Computed properties of GeSn2C2 (Imm2)

This crystal was derived from GeSi2C2 (Imm2; itself made from C by substitution) by replacing Si by Sn.

The geometry is from rev-vdW-DF2 (VASP, 520 eV cutoff) under symmetry constraints.

Computing times, on virtual CPUs of a shared server
Method | k-points | Work | Runs | Total CPU time
r2SCAN+rVV10 (VASP) | 9×9×9 or 10×10×10 | 2 cells of 10 atoms, fixed geometry | 6 | 7.5 h
This crystal was computed as one of a series. A total includes any relaxation, mostly from another method's geometry, and further runs for band edges, spin states, other properties or references, whose cells and meshes can differ.

An atom moved by 1.6 Å as the cell relaxed, so its bonds may not be those that it was built with. A machine-learned potential finds that this structure, once disturbed, distorts and gains at least 22 meV per atom. The formation energy's elemental references include diamond-cubic C. The density of states is a broadened average over interpolated bands, and can be 20% or more from the value at the Fermi level itself.

The crystal is orthorhombic (Imm2). Its primitive cell in extended XYZ format, in Å:
10
Lattice="0 -3.0198 0 -2.9885 0 0 1.4943 -1.5099 -19.5936" pbc="T T T"
C 0 -3.02 -0.374
C 0 -3.02 -8.967
C -1.494 -3.02 -9.778
C -1.494 -1.51 -10.595
Sn 0 -1.51 -7.257
Sn 0 -1.51 -12.268
Sn 0 -3.02 -15.322
Sn -1.494 -3.02 -18.383
Ge -1.494 -3.02 -1.53
Ge -1.494 -1.51 -3.696

In rev-vdW-DF2 it is unstable against its elements.

Method | Formation energy (eV/atom) | Volume per atom (Å³) | Density of states at E_F (states/eV per atom)
rev-vdW-DF2 | 0.874 | 17.68 | 0.36

It has no band gap in rev-vdW-DF2, and the states at the Fermi level are mainly C p and Sn p.